Relaxed structures: NiFe

Films of NiFe with (001) faces were cut to different thicknesses. Each has the bulk's composition, and bare surfaces. Indices refer to the conventional cell of the ordered crystal (Cccm). On the cubic axes of the simpler crystal in which Fe and Ni aren't told apart, (001) is of the type {110}. The in-plane lattice was held at the bulk's, and all atoms relaxed.

NiFe (Cccm), spin-polarized, relaxed in PBE:
{"group": "Cccm", "cell": {"a": 5.025, "b": 7.233, "c": 4.996}, "sites": [["Fe", "4a", 0, 0, 0.25], ["Fe", "4f", 0.25, 0.25, 0.5], ["Ni", "4b", 0, 0.5, 0.25], ["Ni", "4e", 0.25, 0.25, 0]]}

The (001) surface of NiFe (Cccm), 3.7 Å film, spin-polarized, relaxed in PBE:
6
Lattice="4.4035 0.0036 0 -1.5395 4.1256 0 0 0 15.4967" pbc="T T F"
Fe 2.202 0.002 6.569
Ni -0.77 2.063 6.62
Fe 0 0 7.748
Ni 1.432 2.065 7.748
Ni 2.202 0.002 8.876
Fe -0.77 2.063 8.928

The (001) surface of NiFe (Cccm), 6.2 Å film, spin-polarized, relaxed in PBE:
10
Lattice="4.4035 0.0036 0 -1.5395 4.1256 0 0 0 17.9935" pbc="T T F"
Fe 2.202 0.002 6.581
Ni -0.77 2.063 6.624
Fe 0 0 7.695
Ni 1.432 2.065 7.696
Ni 2.202 0.002 8.997
Fe -0.77 2.063 8.997
Fe 0 0 10.298
Ni 1.432 2.065 10.298
Fe 2.202 0.002 11.412
Ni -0.77 2.063 11.369

The (001) surface of NiFe (Cccm), 8.7 Å film, spin-polarized, relaxed in PBE:
14
Lattice="4.4035 0.0036 0 -1.5395 4.1256 0 0 0 20.4902" pbc="T T F"
Fe 2.202 0.002 6.575
Ni -0.77 2.063 6.622
Fe 0 0 7.67
Ni 1.432 2.065 7.694
Ni 2.202 0.002 8.986
Fe -0.77 2.063 9.001
Fe 0 0 10.245
Ni 1.432 2.065 10.245
Fe 2.202 0.002 11.489
Ni -0.77 2.063 11.505
Fe 0 0 12.82
Ni 1.432 2.065 12.796
Ni 2.202 0.002 13.868
Fe -0.77 2.063 13.916
